GeNbCSn (R3m)

This crystal was derived from GeSiCSn (R3m; itself made from SiGe by substitution) by replacing Si by Nb.

VASP relaxed the cell in rev-vdW-DF2, with PBE PAW potentials (C, Ge_d, Nb_sv, Sn_d), a 520 eV cutoff, Gaussian smearing of 0.1 eV. That geometry also served for LAK (VASP).

Computing times, on virtual CPUs of a shared server
Method | k-points | One run
rev-vdW-DF2 (VASP) | 13×13×13 | 2.3 min on 2 CPUs
LAK (VASP) | 13×13×13 | 5.4 min on 2 CPUs
One run is the wall time to compute the 4-atom cell from scratch, at fixed geometry with those k-points, plus any analysis of its bands, orbitals and charges, which differs between methods.

A machine-learned potential finds that this structure, once disturbed, distorts and gains at least 156 meV per atom. The density of states is a broadened average over interpolated bands, and can be 20% or more from the value at the Fermi level itself. The formation energy's elemental references include diamond-cubic C. The Fermi velocity is from interpolated bands, which at times puts it 10 to 20% too low.

The crystal is trigonal (R3m). Its primitive cell in JSON:
{"lattice_angstrom": [[-3.251, 0.0, 0.0], [1.6255, -2.8154, 0.0], [1.6255, 0.9385, 8.5292]], "species": ["C", "Nb", "Ge", "Sn"], "fractional": [[0.7465, 0.8732, 0.6197], [0.0143, 0.5072, 0.5215], [0.8083, 0.4042, 0.2125], [0.9308, 0.9654, 0.8963]]}

Method | Formation energy (eV/atom) | Volume per atom (Å³) | Density of states at E_F (states/eV per atom) | Mean Fermi velocity (10⁵ m/s)
rev-vdW-DF2 | 0.357 | 19.52 | 0.47 | 6.3
LAK | n/a | n/a | 0.39 | 7.1

It has no band gap in rev-vdW-DF2, and the states at the Fermi level are mainly Nb d and Ge p.

In rev-vdW-DF2 it is unstable against its elements.